Relaxed structures: BeTe

In BeTe, a fraction x of the Te atoms was replaced by Se. Every composition used one cell of 8 atoms with 4 of these sites, and the atoms and the lattice relaxed.

BeTe (F-43m), relaxed in PBEsol (GPAW):
{"group": "F-43m", "cell": {"a": 5.61}, "sites": [["Be", "4a", 0, 0, 0], ["Te", "4c", 0.25, 0.25, 0.25]]}

BeTe (F-43m), relaxed in LDA (Quantum ESPRESSO):
{"group": "F-43m", "cell": {"a": 5.561}, "sites": [["Be", "4a", 0, 0, 0], ["Te", "4c", 0.25, 0.25, 0.25]]}

BeTe (F-43m), relaxed in rSCAN (VASP):
{"group": "F-43m", "cell": {"a": 5.657}, "sites": [["Be", "4a", 0, 0, 0], ["Te", "4c", 0.25, 0.25, 0.25]]}

Be4Te3Se (P-43m), relaxed in PBEsol (GPAW):
{"group": "P-43m", "cell": {"a": 5.496}, "sites": [["Be", "4e", 0.2393, 0.2393, 0.7607], ["Se", "1a", 0, 0, 0], ["Te", "3c", 0, 0.5, 0.5]]}

Be4Te3Se (P-43m), relaxed in rSCAN (VASP):
{"group": "P-43m", "cell": {"a": 5.536}, "sites": [["Be", "4e", 0.2394, 0.2394, 0.7606], ["Se", "1a", 0, 0, 0], ["Te", "3c", 0, 0.5, 0.5]]}

Be2TeSe (P-4m2), relaxed in PBEsol (GPAW):
{"group": "P-4m2", "cell": {"a": 3.808, "c": 5.372}, "sites": [["Be", "2g", 0, 0.5, 0.2708], ["Se", "1c", 0.5, 0.5, 0.5], ["Te", "1a", 0, 0, 0]]}

Be2TeSe (P-4m2), relaxed in LDA (Quantum ESPRESSO):
{"group": "P-4m2", "cell": {"a": 3.772, "c": 5.317}, "sites": [["Be", "2g", 0, 0.5, 0.2712], ["Se", "1c", 0.5, 0.5, 0.5], ["Te", "1a", 0, 0, 0]]}

Be2TeSe (P-4m2), relaxed in rSCAN (VASP):
{"group": "P-4m2", "cell": {"a": 3.831, "c": 5.403}, "sites": [["Be", "2g", 0, 0.5, 0.2707], ["Se", "1c", 0.5, 0.5, 0.5], ["Te", "1a", 0, 0, 0]]}

Be4TeSe3 (P-43m), relaxed in PBEsol (GPAW):
{"group": "P-43m", "cell": {"a": 5.263}, "sites": [["Be", "4e", 0.24, 0.24, 0.24], ["Se", "3d", 0, 0, 0.5], ["Te", "1b", 0.5, 0.5, 0.5]]}

Be4TeSe3 (P-43m), relaxed in rSCAN (VASP):
{"group": "P-43m", "cell": {"a": 5.287}, "sites": [["Be", "4e", 0.24, 0.24, 0.24], ["Se", "3d", 0, 0, 0.5], ["Te", "1b", 0.5, 0.5, 0.5]]}

BeSe (F-43m), relaxed in rSCAN (VASP):
{"group": "F-43m", "cell": {"a": 5.156}, "sites": [["Be", "4a", 0, 0, 0], ["Se", "4c", 0.25, 0.25, 0.25]]}
